Trigonal Mg6Pd2Zn from first principles

The starting structure is a calculated one from the Alexandria database (agm005750207).

How was it computed?
r2SCAN: meta-GGA DFT (our DFT code), gave the structure
HSE06: hybrid DFT (our DFT code), relaxed for itself
PBEsol: plane-wave DFT (our DFT code), relaxed for itself
PET-MAD-S 1.6: machine-learned potential, relaxed for itself

Computing times, on virtual CPUs of a shared AMD EPYC server
Method | k-points | One run
r2SCAN (our DFT code) | 9×9×4 | 44 s on 1 CPU
r2SCAN (VASP) | 9×9×4 | not given
PBEsol (our DFT code) | 9×9×4 | 42 s on 1 CPU
r2SCAN+SOC (our DFT code) | 9×9×4 | 54 s on 2 CPUs
TM (VASP) | 9×9×4 | not given
HSE06 (our DFT code) | 9×9×4 | 46 s on 8 CPUs
HISS (our DFT code) | 9×9×4 | 56 s on 8 CPUs
PET-MAD-S 1.6 | n/a | under 1 s on 1 CPU
One run is the wall time to compute the 9-atom cell from scratch, at fixed geometry with those k-points, plus any analysis of its bands, orbitals and charges, which differs between methods.

HSE06 tends to make a metal's bands too wide and its moments too large, so a GGA is often nearer to measurement. The density of states is a broadened average over interpolated bands, and can be 20% or more from the value at the Fermi level itself.

Where are the atoms?
The crystal is trigonal (P-3m1). Its primitive cell in POSCAR format:
Mg6Pd2Zn
1.0
4.6203 0 0
-2.3101 4.0013 0
0 0 8.6478
Mg Zn Pd
6 1 2
Direct
0 0 0.3059
0 0 0.6941
0.3333 0.6667 0.0952
0.6667 0.3333 0.9048
0.3333 0.6667 0.4392
0.6667 0.3333 0.5608
0 0 0
0.3333 0.6667 0.7573
0.6667 0.3333 0.2427

What is known of its stability?
At 0 K, PBEsol finds an imaginary vibration in a supercell of 162 atoms, which may only come from too few k-points.

What does the calculation predict?
Property | r2SCAN | HSE06 | PBEsol | PET-MAD-S 1.6
Formation energy (eV/atom) | −0.352 | −0.411 | −0.336 | −0.350
Volume per atom (Å³) | 17.76 | 18.03 | 17.60 | 17.76
Bulk modulus (GPa) | n/a | n/a | 65 | 61
Density of states at E_F (states/eV per atom) | 0.28 | 0.25 | 0.30 | n/a
Shear modulus (GPa) | n/a | n/a | 29 | 24
Debye temperature from elasticity (K) | n/a | n/a | 327 | 301
Highest phonon at Γ (cm⁻¹) | n/a | n/a | 309 | 315

It has no band gap in r2SCAN. It has none in HSE06 or HISS either.